Relaxed structures: BaTa2O6

Films of BaTa2O6 with (100) faces were cut to different thicknesses. Each has the bulk's composition, and bare surfaces. Indices refer to the conventional cell of the ordered crystal (Pbam). The in-plane lattice was held at the bulk's, and all atoms relaxed.

The (100) surface of BaTa2O6 (Pbam), 6.1 Å film, relaxed in PBEsol (VASP):
18
Lattice="3.9177 0 0 -0.0001 10.4171 0 0 0 18.4363" pbc="T T F"
O 1.959 4.88 6.555
O 0 6.958 6.966
O 1.959 1.879 7.203
Ta 1.959 6.646 7.398
Ba 0 0.012 7.819
Ta 1.959 3.54 7.973
O 0 3.708 8.263
O 1.959 8.373 8.385
O 1.959 5.671 8.951
O 1.959 0.463 9.485
O 1.959 3.164 10.051
O 0 8.917 10.173
Ta 1.959 8.749 10.464
Ba 0 5.22 10.617
Ta 1.959 1.438 11.038
O 1.959 7.088 11.233
O 0 1.75 11.47
O 1.959 10.089 11.881

The (100) surface of BaTa2O6 (Pbam), 9.1 Å film, relaxed in PBEsol (VASP):
27
Lattice="3.9177 0 0 -0.0001 10.4171 0 0 0 21.4793" pbc="T T F"
O 1.959 4.934 6.562
O 0 6.975 7.014
O 1.959 1.924 7.187
Ta 1.959 6.682 7.428
Ba 0 0.187 7.874
Ta 1.959 3.581 7.958
O 0 3.716 8.243
O 1.959 8.469 8.332
O 1.959 5.755 9
O 1.959 0.382 9.588
O 1.959 3.138 9.995
O 0 8.817 10.181
Ta 1.959 8.828 10.348
Ba 0 5.209 10.74
Ta 1.959 1.589 11.131
O 0 1.601 11.298
O 1.959 7.279 11.484
O 1.959 10.035 11.891
O 1.959 4.663 12.479
O 1.959 1.948 13.148
O 0 6.701 13.236
Ta 1.959 6.836 13.521
Ba 0 10.23 13.605
Ta 1.959 3.735 14.052
O 1.959 8.493 14.292
O 0 3.442 14.465
O 1.959 5.483 14.917

The (100) surface of BaTa2O6 (Pbam), 12.2 Å film, relaxed in PBEsol (VASP):
36
Lattice="3.9177 0 0 -0.0001 10.4171 0 0 0 24.5223" pbc="T T F"
O 1.959 4.903 6.565
O 0 6.931 7.047
O 1.959 1.895 7.168
Ta 1.959 6.644 7.461
Ba 0 0.153 7.843
Ta 1.959 3.55 7.947
O 0 3.665 8.244
O 1.959 8.441 8.334
O 1.959 5.703 9.022
O 1.959 0.367 9.555
O 1.959 3.125 9.998
O 0 8.841 10.17
Ta 1.959 8.837 10.343
Ba 0 5.032 10.783
Ta 1.959 1.554 11.105
O 0 1.609 11.273
O 1.959 7.266 11.447
O 1.959 10.029 11.902
O 1.959 4.82 12.62
O 1.959 2.057 13.076
O 0 6.818 13.249
Ta 1.959 6.763 13.418
Ba 0 10.24 13.739
Ta 1.959 3.629 14.18
O 0 3.632 14.352
O 1.959 8.333 14.525
O 1.959 5.576 14.967
O 1.959 0.495 15.501
O 1.959 3.232 16.188
O 0 8.873 16.278
Ta 1.959 8.759 16.576
Ba 0 5.361 16.679
Ta 1.959 1.436 17.061
O 1.959 7.103 17.355
O 0 1.722 17.476
O 1.959 10.112 17.957
